Relaxed structures: NaAg2TlSe2

Films of NaAg2TlSe2 with (11-20) faces were cut to different thicknesses. Each has the bulk's composition, and bare surfaces. The in-plane lattice was held at the bulk's, and all atoms relaxed.

The (11-20) surface of NaAg2TlSe2 (P-3m1), 4.5 Å film, relaxed in HSE06:
12
Lattice="8.4191 0 0 0 7.8427 0 0 0 15.2262" pbc="T T F"
Tl 4.21 3.921 5.545
Se 2.288 1.391 6.523
Se 6.131 6.452 6.523
Ag 5.186 1.029 6.829
Ag 3.233 6.814 6.829
Na 0 0 7.595
Na 0 3.921 7.632
Ag 3.233 2.893 8.397
Ag 5.186 4.95 8.397
Se 6.131 2.531 8.703
Se 2.288 5.312 8.703
Tl 4.21 0 9.681

The (11-20) surface of NaAg2TlSe2 (P-3m1), 4.5 Å film, relaxed in PBEsol:
12
Lattice="8.1908 0 0 0 7.7093 0 0 0 15.2262" pbc="T T F"
Tl 4.095 3.855 5.644
Se 2.181 1.309 6.532
Se 6.01 6.401 6.532
Ag 5.013 1.067 6.855
Ag 3.178 6.642 6.855
Na 0 3.855 7.384
Na 0 0 7.842
Ag 3.178 2.788 8.371
Ag 5.013 4.921 8.371
Se 6.01 2.546 8.694
Se 2.181 5.163 8.694
Tl 4.095 0 9.582

The (11-20) surface of NaAg2TlSe2 (P-3m1), 4.5 Å film, relaxed in r2SCAN:
12
Lattice="8.2866 0 0 0 7.816 0 0 0 15.2262" pbc="T T F"
Tl 4.143 3.908 5.593
Se 2.195 1.362 6.536
Se 6.092 6.454 6.536
Ag 5.08 1.047 6.846
Ag 3.207 6.769 6.846
Na 0 3.908 7.437
Na 0 0 7.789
Ag 3.207 2.861 8.381
Ag 5.08 4.955 8.381
Se 6.092 2.546 8.69
Se 2.195 5.27 8.69
Tl 4.143 0 9.633

The (11-20) surface of NaAg2TlSe2 (P-3m1), 6.7 Å film, relaxed in HSE06:
18
Lattice="8.4191 0 0 0 7.8427 0 0 0 17.4524" pbc="T T F"
Se 1.771 1.595 6.291
Se 6.648 6.248 6.291
Tl 4.21 3.921 6.526
Ag 6.523 0.861 6.848
Na 0 3.921 6.788
Ag 1.896 6.982 6.848
Na 0 0 8.726
Tl 4.21 0 8.726
Ag 1.998 2.242 8.726
Se 6.338 2.661 8.726
Se 2.081 5.181 8.726
Ag 6.421 5.6 8.726
Ag 6.523 0.861 10.605
Ag 1.896 6.982 10.605
Na 0 3.921 10.665
Tl 4.21 3.921 10.926
Se 1.771 1.595 11.162
Se 6.648 6.248 11.162

The (11-20) surface of NaAg2TlSe2 (P-3m1), 6.7 Å film, relaxed in PBEsol:
18
Lattice="8.1908 0 0 0 7.7093 0 0 0 17.4524" pbc="T T F"
Se 1.759 1.507 6.317
Se 6.431 6.202 6.317
Tl 4.095 3.855 6.575
Na 0 3.855 6.731
Ag 6.276 0.904 6.926
Ag 1.915 6.806 6.926
Na 0 0 8.726
Tl 4.095 0 8.726
Ag 1.996 2.208 8.726
Se 6.179 2.718 8.726
Se 2.012 4.991 8.726
Ag 6.195 5.501 8.726
Ag 6.276 0.904 10.527
Ag 1.915 6.806 10.527
Na 0 3.855 10.721
Tl 4.095 3.855 10.877
Se 1.759 1.507 11.136
Se 6.431 6.202 11.136

The (11-20) surface of NaAg2TlSe2 (P-3m1), 6.7 Å film, relaxed in r2SCAN:
18
Lattice="8.2866 0 0 0 7.816 0 0 0 17.4524" pbc="T T F"
Se 1.72 1.548 6.293
Se 6.567 6.268 6.293
Tl 4.143 3.908 6.53
Na 0 3.908 6.773
Ag 6.4 0.894 6.887
Ag 1.887 6.922 6.887
Na 0 0 8.726
Tl 4.143 0 8.726
Ag 2.002 2.208 8.726
Se 6.248 2.719 8.726
Se 2.039 5.097 8.726
Ag 6.285 5.608 8.726
Ag 6.4 0.894 10.565
Ag 1.887 6.922 10.565
Na 0 3.908 10.679
Tl 4.143 3.908 10.923
Se 1.72 1.548 11.16
Se 6.567 6.268 11.16

The (11-20) surface of NaAg2TlSe2 (P-3m1), 8.9 Å film, relaxed in HSE06:
24
Lattice="8.4191 0 0 0 7.8427 0 0 0 19.6786" pbc="T T F"
Se 1.632 1.536 6.402
Tl 4.21 3.921 6.447
Se 6.788 6.306 6.402
Na 0 3.921 6.717
Ag 7.353 0.97 6.867
Ag 1.067 6.873 6.867
Tl 4.21 0 8.023
Se 6.251 2.675 8.56
Se 2.168 5.168 8.56
Ag 2.209 2.386 8.778
Ag 6.21 5.457 8.778
Na 0 0 9.458
Na 0 3.921 10.221
Ag 6.21 1.535 10.901
Ag 2.209 6.307 10.901
Se 2.168 1.246 11.119
Se 6.251 6.596 11.119
Tl 4.21 3.921 11.656
Ag 1.067 2.952 12.811
Ag 7.353 4.891 12.811
Na 0 0 12.961
Tl 4.21 0 13.231
Se 6.788 2.385 13.277
Se 1.632 5.458 13.277

The (11-20) surface of NaAg2TlSe2 (P-3m1), 8.9 Å film, relaxed in PBEsol:
24
Lattice="8.1908 0 0 0 7.7093 0 0 0 19.6786" pbc="T T F"
Se 1.588 1.491 6.423
Se 6.603 6.218 6.423
Tl 4.095 3.855 6.474
Na 0 3.855 6.695
Ag 7.141 0.96 6.987
Ag 1.05 6.749 6.987
Tl 4.095 0 8.128
Se 6.013 2.637 8.609
Se 2.178 5.072 8.609
Ag 2.243 2.354 8.749
Ag 5.948 5.355 8.749
Na 0 0 9.522
Na 0 3.855 10.157
Ag 5.948 1.501 10.93
Ag 2.243 6.209 10.93
Se 2.178 1.218 11.07
Se 6.013 6.491 11.07
Tl 4.095 3.855 11.551
Ag 1.05 2.895 12.692
Ag 7.141 4.815 12.692
Na 0 0 12.984
Tl 4.095 0 13.205
Se 6.603 2.363 13.256
Se 1.588 5.346 13.256

The (11-20) surface of NaAg2TlSe2 (P-3m1), 8.9 Å film, relaxed in r2SCAN:
24
Lattice="8.2866 0 0 0 7.816 0 0 0 19.6786" pbc="T T F"
Se 1.614 1.542 6.365
Tl 4.143 3.908 6.445
Se 6.673 6.274 6.365
Na 0 3.908 6.703
Ag 7.21 0.938 6.914
Ag 1.076 6.878 6.914
Tl 4.143 0 8.087
Se 6.155 2.673 8.58
Se 2.131 5.143 8.58
Ag 2.209 2.348 8.747
Ag 6.078 5.468 8.747
Na 0 0 9.478
Na 0 3.908 10.201
Ag 6.078 1.56 10.931
Ag 2.209 6.256 10.931
Se 2.131 1.235 11.099
Se 6.155 6.581 11.099
Tl 4.143 3.908 11.592
Ag 1.076 2.97 12.765
Ag 7.21 4.846 12.765
Na 0 0 12.976
Tl 4.143 0 13.234
Se 6.673 2.366 13.314
Se 1.614 5.45 13.314

The (11-20) surface of NaAg2TlSe2 (P-3m1), 11.1 Å film, relaxed in HSE06:
30
Lattice="8.4191 0 0 0 7.8427 0 0 0 21.9048" pbc="T T F"
Se 1.622 1.536 6.298
Se 6.797 6.307 6.298
Tl 4.21 3.921 6.549
Na 0 3.921 6.644
Ag 7.348 0.972 6.787
Ag 1.071 6.871 6.787
Tl 4.21 0 7.987
Se 6.354 2.612 8.633
Se 2.065 5.231 8.633
Ag 1.971 2.511 8.661
Ag 6.448 5.332 8.661
Na 0 0 9.321
Se 2.078 1.296 10.952
Ag 6.002 1.334 10.952
Na 0 3.921 10.952
Tl 4.21 3.921 10.952
Ag 2.417 6.509 10.952
Se 6.341 6.547 10.952
Na 0 0 12.584
Ag 1.971 2.511 13.244
Ag 6.448 5.332 13.244
Se 6.354 2.612 13.272
Se 2.065 5.231 13.272
Tl 4.21 0 13.918
Ag 7.348 0.972 15.118
Ag 1.071 6.871 15.118
Na 0 3.921 15.261
Tl 4.21 3.921 15.356
Se 1.622 1.536 15.606
Se 6.797 6.307 15.606

The (11-20) surface of NaAg2TlSe2 (P-3m1), 11.1 Å film, relaxed in PBEsol:
30
Lattice="8.1908 0 0 0 7.7093 0 0 0 21.9048" pbc="T T F"
Se 1.6 1.49 6.334
Se 6.591 6.219 6.334
Na 0 3.855 6.634
Tl 4.095 3.855 6.666
Ag 7.135 0.951 6.905
Ag 1.056 6.759 6.905
Tl 4.095 0 8.101
Ag 1.976 2.439 8.672
Se 6.223 2.589 8.699
Se 1.968 5.12 8.699
Ag 6.215 5.271 8.672
Na 0 0 9.396
Se 2.153 1.266 10.952
Ag 5.689 1.315 10.952
Na 0 3.855 10.952
Tl 4.095 3.855 10.952
Ag 2.502 6.394 10.952
Se 6.038 6.444 10.952
Na 0 0 12.509
Ag 1.976 2.439 13.233
Se 6.223 2.589 13.205
Se 1.968 5.12 13.205
Ag 6.215 5.271 13.233
Tl 4.095 0 13.804
Ag 7.135 0.951 15
Ag 1.056 6.759 15
Tl 4.095 3.855 15.239
Na 0 3.855 15.271
Se 1.6 1.49 15.57
Se 6.591 6.219 15.57

The (11-20) surface of NaAg2TlSe2 (P-3m1), 11.1 Å film, relaxed in r2SCAN:
30
Lattice="8.2866 0 0 0 7.816 0 0 0 21.9048" pbc="T T F"
Se 1.614 1.537 6.267
Se 6.672 6.279 6.267
Na 0 3.908 6.643
Tl 4.143 3.908 6.582
Ag 7.204 0.939 6.836
Ag 1.082 6.877 6.836
Tl 4.143 0 8.032
Ag 1.983 2.463 8.639
Ag 6.303 5.353 8.639
Se 6.313 2.617 8.663
Se 1.973 5.199 8.663
Na 0 0 9.35
Se 2.091 1.29 10.952
Ag 5.808 1.326 10.952
Na 0 3.908 10.952
Tl 4.143 3.908 10.952
Ag 2.479 6.49 10.952
Se 6.196 6.526 10.952
Na 0 0 12.555
Se 6.313 2.617 13.241
Se 1.973 5.199 13.241
Ag 1.983 2.463 13.266
Ag 6.303 5.353 13.266
Tl 4.143 0 13.872
Ag 7.204 0.939 15.069
Ag 1.082 6.877 15.069
Na 0 3.908 15.261
Tl 4.143 3.908 15.323
Se 1.614 1.537 15.638
Se 6.672 6.279 15.638
